Relaxed structures: MgMo2Si2

In MgMo2Si2, one Mo atom in 12 was replaced by Ti, Ta or W. All runs used one cell of 30 atoms, in which the atoms and the lattice relaxed.

MgMo2Si2 (P4/mbm), relaxed in r2SCAN+SOC:
{"group": "P4/mbm", "cell": {"a": 6.607, "c": 3.322}, "sites": [["Mg", "2a", 0, 0, 0], ["Mo", "4h", 0.1667, 0.6667, 0.5], ["Si", "4g", 0.1285, 0.3715, 0]]}

MgMo2Si2 (P4/mbm), relaxed in HSE06:
{"group": "P4/mbm", "cell": {"a": 6.575, "c": 3.312}, "sites": [["Mg", "2a", 0, 0, 0], ["Mo", "4h", 0.167, 0.667, 0.5], ["Si", "4g", 0.1286, 0.3714, 0]]}

MgMo2Si2 (P4/mbm), relaxed in HISS:
{"group": "P4/mbm", "cell": {"a": 6.547, "c": 3.297}, "sites": [["Mg", "2a", 0, 0, 0], ["Mo", "4h", 0.1673, 0.6673, 0.5], ["Si", "4g", 0.1282, 0.3718, 0]]}

Ti substituting for Mo in MgMo2Si2 (P4/mbm), 1 in 12, relaxed in r2SCAN:
{"group": "Amm2", "cell": {"a": 9.946, "b": 9.346, "c": 9.402}, "sites": [["Mg", "4e", 0.5, 0.2498, 0.7495], ["Mg", "8f", 0.1658, 0.2499, 0.2502], ["Mo", "2a", 0, 0, 0.3316], ["Mo", "4c", 0.3331, 0, 0.6665], ["Mo", "4c", 0.3337, 0, 0.3327], ["Mo", "4d", 0, 0.1676, 0.002], ["Mo", "8f", 0.3342, 0.1665, 0.0004], ["Si", "2b", 0.5, 0, 0.1284], ["Si", "2b", 0.5, 0, 0.872], ["Si", "4c", 0.1657, 0, 0.8722], ["Si", "4c", 0.1661, 0, 0.1282], ["Si", "4e", 0.5, 0.1285, 0.4988], ["Si", "8f", 0.166, 0.1281, 0.4991], ["Ti", "2a", 0, 0, 0.6694]]}

Ti substituting for Mo in MgMo2Si2 (P4/mbm), 1 in 12, relaxed in PBEsol:
{"group": "Amm2", "cell": {"a": 9.891, "b": 9.328, "c": 9.382}, "sites": [["Mg", "4e", 0.5, 0.2498, 0.7495], ["Mg", "8f", 0.1656, 0.2499, 0.7502], ["Mo", "2a", 0, 0, 0.3319], ["Mo", "4c", 0.3333, 0, 0.6659], ["Mo", "4c", 0.3337, 0, 0.3331], ["Mo", "4d", 0, 0.167, 0.0017], ["Mo", "8f", 0.3341, 0.1661, 0.0004], ["Si", "2b", 0.5, 0, 0.129], ["Si", "2b", 0.5, 0, 0.8714], ["Si", "4c", 0.1657, 0, 0.8714], ["Si", "4c", 0.1662, 0, 0.1287], ["Si", "4e", 0.5, 0.1291, 0.4989], ["Si", "8f", 0.1657, 0.1286, 0.4996], ["Ti", "2a", 0, 0, 0.6685]]}

Ti substituting for Mo in MgMo2Si2 (P4/mbm), 1 in 12, relaxed in r2SCAN+SOC:
{"group": "Amm2", "cell": {"a": 9.946, "b": 9.346, "c": 9.401}, "sites": [["Mg", "4e", 0.5, 0.2498, 0.7495], ["Mg", "8f", 0.1658, 0.2499, 0.2502], ["Mo", "2a", 0, 0, 0.3316], ["Mo", "4c", 0.3331, 0, 0.6666], ["Mo", "4c", 0.3337, 0, 0.3328], ["Mo", "4d", 0, 0.1676, 0.0019], ["Mo", "8f", 0.3342, 0.1665, 0.0003], ["Si", "2b", 0.5, 0, 0.1284], ["Si", "2b", 0.5, 0, 0.872], ["Si", "4c", 0.1657, 0, 0.8722], ["Si", "4c", 0.1661, 0, 0.1281], ["Si", "4e", 0.5, 0.1285, 0.4988], ["Si", "8f", 0.166, 0.1281, 0.4992], ["Ti", "2a", 0, 0, 0.6693]]}

Ti substituting for Mo in MgMo2Si2 (P4/mbm), 1 in 12, relaxed in HSE06:
{"group": "Amm2", "cell": {"a": 9.91, "b": 9.298, "c": 9.366}, "sites": [["Mg", "4e", 0.5, 0.2498, 0.7494], ["Mg", "8f", 0.1662, 0.2496, 0.2501], ["Mo", "2a", 0, 0, 0.332], ["Mo", "4c", 0.3321, 0, 0.6668], ["Mo", "4c", 0.3337, 0, 0.3326], ["Mo", "4d", 0, 0.1682, 0.0027], ["Mo", "8f", 0.3341, 0.1666, 0.0005], ["Si", "2b", 0.5, 0, 0.1286], ["Si", "2b", 0.5, 0, 0.8717], ["Si", "4c", 0.1654, 0, 0.8725], ["Si", "4c", 0.1658, 0, 0.1287], ["Si", "4e", 0.5, 0.1286, 0.4984], ["Si", "8f", 0.1663, 0.1283, 0.498], ["Ti", "2a", 0, 0, 0.6714]]}

Ti substituting for Mo in MgMo2Si2 (P4/mbm), 1 in 12, relaxed in HISS:
{"group": "Amm2", "cell": {"a": 9.873, "b": 9.259, "c": 9.325}, "sites": [["Mg", "4e", 0.5, 0.2499, 0.7495], ["Mg", "8f", 0.1665, 0.2493, 0.2501], ["Mo", "2a", 0, 0, 0.3318], ["Mo", "4c", 0.3315, 0, 0.6676], ["Mo", "4c", 0.3338, 0, 0.3323], ["Mo", "4d", 0, 0.1689, 0.003], ["Mo", "8f", 0.3341, 0.167, 0.0001], ["Si", "2b", 0.5, 0, 0.128], ["Si", "2b", 0.5, 0, 0.8721], ["Si", "4c", 0.1649, 0, 0.873], ["Si", "4c", 0.1658, 0, 0.1282], ["Si", "4e", 0.5, 0.1282, 0.4987], ["Si", "8f", 0.1666, 0.1278, 0.4975], ["Ti", "2a", 0, 0, 0.6728]]}

Ta substituting for Mo in MgMo2Si2 (P4/mbm), 1 in 12, relaxed in r2SCAN:
{"group": "Amm2", "cell": {"a": 9.985, "b": 9.351, "c": 9.382}, "sites": [["Mg", "4e", 0.5, 0.2499, 0.7498], ["Mg", "8f", 0.167, 0.2498, 0.2499], ["Mo", "2a", 0, 0, 0.3318], ["Mo", "4c", 0.3339, 0, 0.3329], ["Mo", "4c", 0.3347, 0, 0.6668], ["Mo", "4d", 0, 0.1672, 0.0004], ["Mo", "8f", 0.3344, 0.1665, 0.0004], ["Si", "2b", 0.5, 0, 0.1285], ["Si", "2b", 0.5, 0, 0.8716], ["Si", "4c", 0.1659, 0, 0.1286], ["Si", "4c", 0.1681, 0, 0.873], ["Si", "4e", 0.5, 0.1284, 0.4994], ["Si", "8f", 0.1676, 0.129, 0.4992], ["Ta", "2a", 0, 0, 0.6677]]}

Ta substituting for Mo in MgMo2Si2 (P4/mbm), 1 in 12, relaxed in PBEsol:
{"group": "Amm2", "cell": {"a": 9.929, "b": 9.332, "c": 9.365}, "sites": [["Mg", "4e", 0.5, 0.2499, 0.7499], ["Mg", "8f", 0.1669, 0.2499, 0.2499], ["Mo", "2a", 0, 0, 0.3324], ["Mo", "4c", 0.3339, 0, 0.3332], ["Mo", "4c", 0.3347, 0, 0.6661], ["Mo", "4d", 0, 0.1667, 0.0004], ["Mo", "8f", 0.3344, 0.166, 0.0005], ["Si", "2b", 0.5, 0, 0.1291], ["Si", "2b", 0.5, 0, 0.871], ["Si", "4c", 0.1659, 0, 0.1292], ["Si", "4c", 0.1682, 0, 0.8726], ["Si", "4e", 0.5, 0.129, 0.4994], ["Si", "8f", 0.1677, 0.1296, 0.4992], ["Ta", "2a", 0, 0, 0.6673]]}

Ta substituting for Mo in MgMo2Si2 (P4/mbm), 1 in 12, relaxed in r2SCAN+SOC:
{"group": "Amm2", "cell": {"a": 9.984, "b": 9.349, "c": 9.381}, "sites": [["Mg", "4e", 0.5, 0.2499, 0.7499], ["Mg", "8f", 0.1669, 0.2499, 0.2499], ["Mo", "2a", 0, 0, 0.3318], ["Mo", "4c", 0.3339, 0, 0.3328], ["Mo", "4c", 0.3347, 0, 0.6668], ["Mo", "4d", 0, 0.1673, 0.0005], ["Mo", "8f", 0.3344, 0.1665, 0.0004], ["Si", "2b", 0.5, 0, 0.1285], ["Si", "2b", 0.5, 0, 0.8716], ["Si", "4c", 0.1659, 0, 0.1286], ["Si", "4c", 0.1681, 0, 0.873], ["Si", "4e", 0.5, 0.1284, 0.4995], ["Si", "8f", 0.1676, 0.1289, 0.4992], ["Ta", "2a", 0, 0, 0.6677]]}

Ta substituting for Mo in MgMo2Si2 (P4/mbm), 1 in 12, relaxed in HSE06:
{"group": "Amm2", "cell": {"a": 9.949, "b": 9.309, "c": 9.342}, "sites": [["Mg", "4e", 0.5, 0.2499, 0.7498], ["Mg", "8f", 0.1671, 0.2498, 0.2499], ["Mo", "2a", 0, 0, 0.3318], ["Mo", "4c", 0.334, 0, 0.3329], ["Mo", "4c", 0.3348, 0, 0.6669], ["Mo", "4d", 0, 0.1672, 0.0005], ["Mo", "8f", 0.3345, 0.1665, 0.0004], ["Si", "2b", 0.5, 0, 0.1288], ["Si", "2b", 0.5, 0, 0.8714], ["Si", "4c", 0.1658, 0, 0.129], ["Si", "4c", 0.1683, 0, 0.8731], ["Si", "4e", 0.5, 0.1287, 0.4994], ["Si", "8f", 0.1677, 0.1294, 0.499], ["Ta", "2a", 0, 0, 0.6678]]}

Ta substituting for Mo in MgMo2Si2 (P4/mbm), 1 in 12, relaxed in HISS:
{"group": "Amm2", "cell": {"a": 9.917, "b": 9.267, "c": 9.299}, "sites": [["Mg", "4e", 0.5, 0.25, 0.7499], ["Mg", "8f", 0.1672, 0.2498, 0.2498], ["Mo", "2a", 0, 0, 0.3314], ["Mo", "4c", 0.334, 0, 0.3326], ["Mo", "4c", 0.3347, 0, 0.6674], ["Mo", "4d", 0, 0.1676, 0.0006], ["Mo", "8f", 0.3345, 0.1669, 0.0003], ["Si", "2b", 0.5, 0, 0.1283], ["Si", "2b", 0.5, 0, 0.8717], ["Si", "4c", 0.1658, 0, 0.1286], ["Si", "4c", 0.1682, 0, 0.8735], ["Si", "4e", 0.5, 0.1282, 0.4995], ["Si", "8f", 0.1678, 0.129, 0.4989], ["Ta", "2a", 0, 0, 0.6681]]}

W substituting for Mo in MgMo2Si2 (P4/mbm), 1 in 12, relaxed in r2SCAN:
{"group": "Amm2", "cell": {"a": 9.972, "b": 9.343, "c": 9.339}, "sites": [["Mg", "4e", 0.5, 0.25, 0.25], ["Mg", "8f", 0.1667, 0.2499, 0.25], ["Mo", "2a", 0, 0, 0.3332], ["Mo", "4c", 0.3333, 0, 0.3334], ["Mo", "4c", 0.3336, 0, 0.6668], ["Mo", "4d", 0, 0.1669, 0.9998], ["Mo", "8f", 0.3333, 0.1666, 0], ["Si", "2b", 0.5, 0, 0.1285], ["Si", "2b", 0.5, 0, 0.8715], ["Si", "4c", 0.1665, 0, 0.1286], ["Si", "4c", 0.1668, 0, 0.8715], ["Si", "4e", 0.5, 0.1285, 0.5], ["Si", "8f", 0.1669, 0.1286, 0.5], ["W", "2a", 0, 0, 0.6664]]}

W substituting for Mo in MgMo2Si2 (P4/mbm), 1 in 12, relaxed in PBEsol:
{"group": "Amm2", "cell": {"a": 9.896, "b": 9.338, "c": 9.337}, "sites": [["Mg", "4e", 0.5, 0.25, 0.25], ["Mg", "8f", 0.1668, 0.2499, 0.25], ["Mo", "2a", 0, 0, 0.3344], ["Mo", "4c", 0.3333, 0, 0.3344], ["Mo", "4c", 0.3336, 0, 0.6658], ["Mo", "4d", 0, 0.1658, 0.9998], ["Mo", "8f", 0.3333, 0.1656, 0], ["Si", "2b", 0.5, 0, 0.1293], ["Si", "2b", 0.5, 0, 0.8707], ["Si", "4c", 0.1665, 0, 0.1294], ["Si", "4c", 0.167, 0, 0.8709], ["Si", "4e", 0.5, 0.1292, 0.5], ["Si", "8f", 0.167, 0.1294, 0.4999], ["W", "2a", 0, 0, 0.6656]]}

W substituting for Mo in MgMo2Si2 (P4/mbm), 1 in 12, relaxed in r2SCAN+SOC:
{"group": "Amm2", "cell": {"a": 9.969, "b": 9.344, "c": 9.341}, "sites": [["Mg", "4e", 0.5, 0.25, 0.25], ["Mg", "8f", 0.1667, 0.2499, 0.25], ["Mo", "2a", 0, 0, 0.3333], ["Mo", "4c", 0.3333, 0, 0.3334], ["Mo", "4c", 0.3336, 0, 0.6668], ["Mo", "4d", 0, 0.1668, 0.9999], ["Mo", "8f", 0.3333, 0.1666, 0], ["Si", "2b", 0.5, 0, 0.1284], ["Si", "2b", 0.5, 0, 0.8715], ["Si", "4c", 0.1665, 0, 0.1285], ["Si", "4c", 0.1668, 0, 0.8715], ["Si", "4e", 0.5, 0.1285, 0.5], ["Si", "8f", 0.1669, 0.1286, 0.5], ["W", "2a", 0, 0, 0.6664]]}

W substituting for Mo in MgMo2Si2 (P4/mbm), 1 in 12, relaxed in HSE06:
{"group": "Amm2", "cell": {"a": 9.941, "b": 9.299, "c": 9.296}, "sites": [["Mg", "4e", 0.5, 0.25, 0.2501], ["Mg", "8f", 0.1668, 0.2499, 0.25], ["Mo", "2a", 0, 0, 0.3329], ["Mo", "4c", 0.3333, 0, 0.3332], ["Mo", "4c", 0.3337, 0, 0.667], ["Mo", "4d", 0, 0.1671, 0.9998], ["Mo", "8f", 0.3334, 0.1669, 0.0001], ["Si", "2b", 0.5, 0, 0.1286], ["Si", "2b", 0.5, 0, 0.8713], ["Si", "4c", 0.1665, 0, 0.1288], ["Si", "4c", 0.167, 0, 0.8715], ["Si", "4e", 0.5, 0.1286, 0.5001], ["Si", "8f", 0.167, 0.1288, 0.4999], ["W", "2a", 0, 0, 0.6665]]}

W substituting for Mo in MgMo2Si2 (P4/mbm), 1 in 12, relaxed in HISS:
{"group": "Amm2", "cell": {"a": 9.907, "b": 9.257, "c": 9.254}, "sites": [["Mg", "4e", 0.5, 0.2499, 0.2501], ["Mg", "8f", 0.1669, 0.2499, 0.25], ["Mo", "2a", 0, 0, 0.3323], ["Mo", "4c", 0.3333, 0, 0.3327], ["Mo", "4c", 0.3337, 0, 0.6675], ["Mo", "4d", 0, 0.1676, 0.9998], ["Mo", "8f", 0.3334, 0.1674, 0], ["Si", "2b", 0.5, 0, 0.1282], ["Si", "2b", 0.5, 0, 0.8717], ["Si", "4c", 0.1666, 0, 0.1283], ["Si", "4c", 0.167, 0, 0.872], ["Si", "4e", 0.5, 0.1282, 0.5001], ["Si", "8f", 0.167, 0.1284, 0.4999], ["W", "2a", 0, 0, 0.6669]]}
